Relaxed structures: Pb5S4Te

Biaxial strain was applied to Pb5S4Te in the (11-20) plane. Positive strain is tensile. Indices refer to the conventional cell of the ordered crystal (R-3m). On the cubic axes of the simpler crystal in which S and Te aren't told apart, (11-20) is of the type {110}. The atoms and the rest of the lattice relaxed, so that the only stress is the imposed one.

Pb5S4Te (R-3m), relaxed in HSE06:
{"group": "R-3m", "cell": {"a": 4.295, "c": 52.62}, "sites": [["Pb", "3a", 0, 0, 0], ["Pb", "6c", 0, 0, 0.2053], ["Pb", "6c", 0, 0, 0.3975], ["S", "6c", 0, 0, 0.0964], ["S", "6c", 0, 0, 0.3012], ["Te", "3b", 0, 0, 0.5]]}

Pb5S4Te (R-3m), relaxed in PBEsol:
{"group": "R-3m", "cell": {"a": 4.248, "c": 52.004}, "sites": [["Pb", "3a", 0, 0, 0], ["Pb", "6c", 0, 0, 0.2055], ["Pb", "6c", 0, 0, 0.3974], ["S", "6c", 0, 0, 0.0962], ["S", "6c", 0, 0, 0.3012], ["Te", "3b", 0, 0, 0.5]]}

Pb5S4Te (R-3m), relaxed in r2SCAN+rVV10:
{"group": "R-3m", "cell": {"a": 4.28, "c": 52.313}, "sites": [["Pb", "3a", 0, 0, 0], ["Pb", "6c", 0, 0, 0.2054], ["Pb", "6c", 0, 0, 0.3974], ["S", "6c", 0, 0, 0.0962], ["S", "6c", 0, 0, 0.3012], ["Te", "3b", 0, 0, 0.5]]}

Pb5S4Te (R-3m), relaxed in PBE0:
{"group": "R-3m", "cell": {"a": 4.295, "c": 52.667}, "sites": [["Pb", "3a", 0, 0, 0], ["Pb", "6c", 0, 0, 0.2053], ["Pb", "6c", 0, 0, 0.3975], ["S", "6c", 0, 0, 0.0963], ["S", "6c", 0, 0, 0.3012], ["Te", "3b", 0, 0, 0.5]]}

Pb5S4Te (R-3m), -2% biaxial strain in the (11-20) plane, relaxed in HSE06:
{"group": "C2/m", "cell": {"a": 7.29, "b": 4.36, "c": 17.358, "beta": 98.05}, "sites": [["Pb", "2a", 0, 0, 0], ["Pb", "4i", 0.1009, 0.5, 0.8076], ["Pb", "4i", 0.2024, 0, 0.6161], ["S", "4i", 0.0974, 0, 0.2888], ["S", "4i", 0.1992, 0.5, 0.0964], ["Te", "2d", 0, 0.5, 0.5]]}

Pb5S4Te (R-3m), -2% biaxial strain in the (11-20) plane, relaxed in PBEsol:
{"group": "C2/m", "cell": {"a": 7.211, "b": 4.315, "c": 17.157, "beta": 98.05}, "sites": [["Pb", "2a", 0, 0, 0], ["Pb", "4i", 0.1016, 0.5, 0.808], ["Pb", "4i", 0.2036, 0, 0.6169], ["S", "4i", 0.097, 0, 0.2883], ["S", "4i", 0.1991, 0.5, 0.0962], ["Te", "2d", 0, 0.5, 0.5]]}

Pb5S4Te (R-3m), -2% biaxial strain in the (11-20) plane, relaxed in r2SCAN:
{"group": "C2/m", "cell": {"a": 7.305, "b": 4.371, "c": 17.37, "beta": 98.06}, "sites": [["Pb", "2a", 0, 0, 0], ["Pb", "4i", 0.1012, 0.5, 0.8078], ["Pb", "4i", 0.2028, 0, 0.6165], ["S", "4i", 0.0972, 0, 0.2884], ["S", "4i", 0.1991, 0.5, 0.0962], ["Te", "2d", 0, 0.5, 0.5]]}

Pb5S4Te (R-3m), -2% biaxial strain in the (11-20) plane, relaxed in PBE0:
{"group": "C2/m", "cell": {"a": 7.291, "b": 4.362, "c": 17.375, "beta": 98.04}, "sites": [["Pb", "2a", 0, 0, 0], ["Pb", "4i", 0.1008, 0.5, 0.8076], ["Pb", "4i", 0.2024, 0, 0.6162], ["S", "4i", 0.0974, 0, 0.2888], ["S", "4i", 0.1992, 0.5, 0.0963], ["Te", "2d", 0, 0.5, 0.5]]}

Pb5S4Te (R-3m), -1% biaxial strain in the (11-20) plane, relaxed in HSE06:
{"group": "C2/m", "cell": {"a": 7.364, "b": 4.327, "c": 17.536, "beta": 98.05}, "sites": [["Pb", "2a", 0, 0, 0], ["Pb", "4i", 0.1016, 0.5, 0.8075], ["Pb", "4i", 0.2037, 0, 0.6159], ["S", "4i", 0.0969, 0, 0.289], ["S", "4i", 0.199, 0.5, 0.0964], ["Te", "2d", 0, 0.5, 0.5]]}

Pb5S4Te (R-3m), -1% biaxial strain in the (11-20) plane, relaxed in PBEsol:
{"group": "C2/m", "cell": {"a": 7.285, "b": 4.281, "c": 17.332, "beta": 98.05}, "sites": [["Pb", "2a", 0, 0, 0], ["Pb", "4i", 0.102, 0.5, 0.8079], ["Pb", "4i", 0.2045, 0, 0.6167], ["S", "4i", 0.0966, 0, 0.2884], ["S", "4i", 0.1989, 0.5, 0.0962], ["Te", "2d", 0, 0.5, 0.5]]}

Pb5S4Te (R-3m), -1% biaxial strain in the (11-20) plane, relaxed in r2SCAN:
{"group": "C2/m", "cell": {"a": 7.379, "b": 4.337, "c": 17.547, "beta": 98.06}, "sites": [["Pb", "2a", 0, 0, 0], ["Pb", "4i", 0.1018, 0.5, 0.8078], ["Pb", "4i", 0.204, 0, 0.6163], ["S", "4i", 0.0967, 0, 0.2885], ["S", "4i", 0.199, 0.5, 0.0963], ["Te", "2d", 0, 0.5, 0.5]]}

Pb5S4Te (R-3m), -1% biaxial strain in the (11-20) plane, relaxed in PBE0:
{"group": "C2/m", "cell": {"a": 7.366, "b": 4.328, "c": 17.552, "beta": 98.04}, "sites": [["Pb", "2a", 0, 0, 0], ["Pb", "4i", 0.1015, 0.5, 0.8075], ["Pb", "4i", 0.2037, 0, 0.616], ["S", "4i", 0.0969, 0, 0.2889], ["S", "4i", 0.199, 0.5, 0.0964], ["Te", "2d", 0, 0.5, 0.5]]}

Pb5S4Te (R-3m), +1% biaxial strain in the (11-20) plane, relaxed in HSE06:
{"group": "C2/m", "cell": {"a": 7.513, "b": 4.263, "c": 17.89, "beta": 98.05}, "sites": [["Pb", "2a", 0, 0, 0], ["Pb", "4i", 0.1039, 0.5, 0.8073], ["Pb", "4i", 0.2072, 0, 0.6156], ["S", "4i", 0.0958, 0, 0.2892], ["S", "4i", 0.1986, 0.5, 0.0965], ["Te", "2d", 0, 0.5, 0.5]]}

Pb5S4Te (R-3m), +1% biaxial strain in the (11-20) plane, relaxed in PBEsol:
{"group": "C2/m", "cell": {"a": 7.432, "b": 4.217, "c": 17.682, "beta": 98.05}, "sites": [["Pb", "2a", 0, 0, 0], ["Pb", "4i", 0.1034, 0.5, 0.8077], ["Pb", "4i", 0.2068, 0, 0.6164], ["S", "4i", 0.0957, 0, 0.2887], ["S", "4i", 0.1986, 0.5, 0.0963], ["Te", "2d", 0, 0.5, 0.5]]}

Pb5S4Te (R-3m), +1% biaxial strain in the (11-20) plane, relaxed in r2SCAN:
{"group": "C2/m", "cell": {"a": 7.528, "b": 4.271, "c": 17.901, "beta": 98.06}, "sites": [["Pb", "2a", 0, 0, 0], ["Pb", "4i", 0.1038, 0.5, 0.8076], ["Pb", "4i", 0.2071, 0, 0.6159], ["S", "4i", 0.0957, 0, 0.2888], ["S", "4i", 0.1986, 0.5, 0.0963], ["Te", "2d", 0, 0.5, 0.5]]}

Pb5S4Te (R-3m), +1% biaxial strain in the (11-20) plane, relaxed in PBE0:
{"group": "C2/m", "cell": {"a": 7.515, "b": 4.264, "c": 17.907, "beta": 98.04}, "sites": [["Pb", "2a", 0, 0, 0], ["Pb", "4i", 0.104, 0.5, 0.8073], ["Pb", "4i", 0.2073, 0, 0.6156], ["S", "4i", 0.0958, 0, 0.2891], ["S", "4i", 0.1986, 0.5, 0.0964], ["Te", "2d", 0, 0.5, 0.5]]}

Pb5S4Te (R-3m), +2% biaxial strain in the (11-20) plane, relaxed in HSE06:
{"group": "C2/m", "cell": {"a": 7.588, "b": 4.233, "c": 18.067, "beta": 98.05}, "sites": [["Pb", "2a", 0, 0, 0], ["Pb", "4i", 0.1068, 0.5, 0.8072], ["Pb", "4i", 0.2099, 0, 0.6154], ["S", "4i", 0.0953, 0, 0.2892], ["S", "4i", 0.1985, 0.5, 0.0965], ["Te", "2d", 0, 0.5, 0.5]]}

Pb5S4Te (R-3m), +2% biaxial strain in the (11-20) plane, relaxed in PBEsol:
{"group": "C2/m", "cell": {"a": 7.506, "b": 4.186, "c": 17.858, "beta": 98.05}, "sites": [["Pb", "2a", 0, 0, 0], ["Pb", "4i", 0.1045, 0.5, 0.8076], ["Pb", "4i", 0.2084, 0, 0.6161], ["S", "4i", 0.0952, 0, 0.2888], ["S", "4i", 0.1984, 0.5, 0.0963], ["Te", "2d", 0, 0.5, 0.5]]}

Pb5S4Te (R-3m), +2% biaxial strain in the (11-20) plane, relaxed in r2SCAN:
{"group": "C2/m", "cell": {"a": 7.603, "b": 4.24, "c": 18.079, "beta": 98.06}, "sites": [["Pb", "2a", 0, 0, 0], ["Pb", "4i", 0.1059, 0.5, 0.8075], ["Pb", "4i", 0.2095, 0, 0.6157], ["S", "4i", 0.0952, 0, 0.2889], ["S", "4i", 0.1984, 0.5, 0.0963], ["Te", "2d", 0, 0.5, 0.5]]}

Pb5S4Te (R-3m), +2% biaxial strain in the (11-20) plane, relaxed in r2SCAN+rVV10:
{"group": "C2/m", "cell": {"a": 7.561, "b": 4.216, "c": 17.961, "beta": 98.07}, "sites": [["Pb", "2a", 0, 0, 0], ["Pb", "4i", 0.1051, 0.5, 0.8075], ["Pb", "4i", 0.2089, 0, 0.6159], ["S", "4i", 0.0952, 0, 0.2888], ["S", "4i", 0.1984, 0.5, 0.0963], ["Te", "2d", 0, 0.5, 0.5]]}

Pb5S4Te (R-3m), +2% biaxial strain in the (11-20) plane, relaxed in PBE0:
{"group": "C2/m", "cell": {"a": 7.589, "b": 4.233, "c": 18.084, "beta": 98.04}, "sites": [["Pb", "2a", 0, 0, 0], ["Pb", "4i", 0.1072, 0.5, 0.8072], ["Pb", "4i", 0.2102, 0, 0.6154], ["S", "4i", 0.0953, 0, 0.2892], ["S", "4i", 0.1985, 0.5, 0.0964], ["Te", "2d", 0, 0.5, 0.5]]}

Pb5S4Te (R-3m), +2% biaxial strain in the (11-20) plane, other dimensions held, relaxed in HSE06:
{"group": "C2/m", "cell": {"a": 7.588, "b": 4.295, "c": 18.067, "beta": 98.05}, "sites": [["Pb", "2a", 0, 0, 0], ["Pb", "4i", 0.1054, 0.5, 0.8072], ["Pb", "4i", 0.2082, 0, 0.6154], ["S", "4i", 0.0958, 0, 0.2893], ["S", "4i", 0.1986, 0.5, 0.0965], ["Te", "2d", 0, 0.5, 0.5]]}

Pb5S4Te (R-3m), +2% biaxial strain in the (11-20) plane, other dimensions held, relaxed in PBEsol:
{"group": "C2/m", "cell": {"a": 7.506, "b": 4.248, "c": 17.858, "beta": 98.05}, "sites": [["Pb", "2a", 0, 0, 0], ["Pb", "4i", 0.1038, 0.5, 0.8077], ["Pb", "4i", 0.2072, 0, 0.6162], ["S", "4i", 0.0956, 0, 0.2888], ["S", "4i", 0.1985, 0.5, 0.0963], ["Te", "2d", 0, 0.5, 0.5]]}

Pb5S4Te (R-3m), +2% biaxial strain in the (11-20) plane, other dimensions held, relaxed in r2SCAN:
{"group": "C2/m", "cell": {"a": 7.603, "b": 4.304, "c": 18.079, "beta": 98.06}, "sites": [["Pb", "2a", 0, 0, 0], ["Pb", "4i", 0.1047, 0.5, 0.8075], ["Pb", "4i", 0.2079, 0, 0.6157], ["S", "4i", 0.0957, 0, 0.2889], ["S", "4i", 0.1986, 0.5, 0.0963], ["Te", "2d", 0, 0.5, 0.5]]}

Pb5S4Te (R-3m), +2% biaxial strain in the (11-20) plane, other dimensions held, relaxed in PBE0:
{"group": "C2/m", "cell": {"a": 7.589, "b": 4.296, "c": 18.084, "beta": 98.04}, "sites": [["Pb", "2a", 0, 0, 0], ["Pb", "4i", 0.1057, 0.5, 0.8073], ["Pb", "4i", 0.2083, 0, 0.6155], ["S", "4i", 0.0958, 0, 0.2892], ["S", "4i", 0.1986, 0.5, 0.0964], ["Te", "2d", 0, 0.5, 0.5]]}
